Y2Co2IrRh (C2/m)

Y2Co2IrRh was derived from Y2Ir3Rh (R-3m) by replacing 66.7% of the Ir by Co in an ordered pattern.

Structure relaxed by PBEsol in a DFT program. Relaxed separately: the machine-learned potential MACE-MPA-0 and r2SCAN.

Computing times, on virtual CPUs of a shared Intel Xeon server
Method | k-points | One run
PBEsol | 9×9×9 | 1.9 min on 2 CPUs
r2SCAN | 9×9×9 | 1.9 min on 4 CPUs
MACE-MPA-0 | n/a | under 1 s on 1 CPU
PBEsol+DMFT (w2dynamics) | 8×8×8 | not given
One run is the wall time to compute the 6-atom cell from scratch, at fixed geometry with those k-points, plus any analysis of its bands, orbitals and charges, which differs between methods. DMFT's k-points and times are for primitive cells, which can have fewer atoms, and one run covers its bands and all the iterations of its loop.

The density of states is a broadened average over interpolated bands, and can be 20% or more from the value at the Fermi level itself. Bulk Y2Co2IrRh was computed with parallel spins. At its relaxed geometry under PBEsol, one antiparallel start ends about 20 meV per magnetic atom lower, so the moment, gap and stability given are not the ground state's.

Property | Method and value
Formation energy (eV/atom) | PBEsol gives −0.515, MACE-MPA-0 gives −0.515
Spin moment per atom (μB) | PBEsol gives 0.23, r2SCAN gives 0.59
Volume per atom (Å³) | PBEsol gives 15.93, MACE-MPA-0 gives 16.93
Bulk modulus (GPa) | PBEsol gives 154, MACE-MPA-0 gives 128
Density of states within 0.4 eV of E_F (states/eV per atom) | PBEsol gives 1.02, r2SCAN gives 0.63
Shear modulus (GPa) | PBEsol gives 58, MACE-MPA-0 gives 44

It has no band gap in PBEsol. Dynamical mean-field theory (PBEsol+DMFT in w2dynamics; U = 7.3 eV and J = 0.88 eV on Co d; U = 4.5 eV and J = 0.67 eV on Rh d) describes the paramagnet at 600 K. Such results depend on U and J. The paramagnet is a Fermi liquid. It has a mass enhancement of 1.6 and no large unscreened d moment.

At 0 K, PBEsol finds no imaginary vibration at the zone centre, though r2SCAN finds it unstable against strain. Its PBEsol energy of mixing from Y2Ir3Rh and Y2Co3Rh in the R-3m structure is −31 meV/atom.

The crystal is monoclinic (C2/m). Its primitive cell in extended XYZ format, in Å:
6
Lattice="2.4866 1.406 4.3032 -2.4866 1.406 4.3032 0 -3.0339 4.3824" pbc="T T T"
Y 0 -0.066 4.901
Y 0 -0.156 8.087
Rh 0 0 0
Ir 0 -1.517 2.191
Co 1.243 0.703 2.152
Co -1.243 0.703 2.152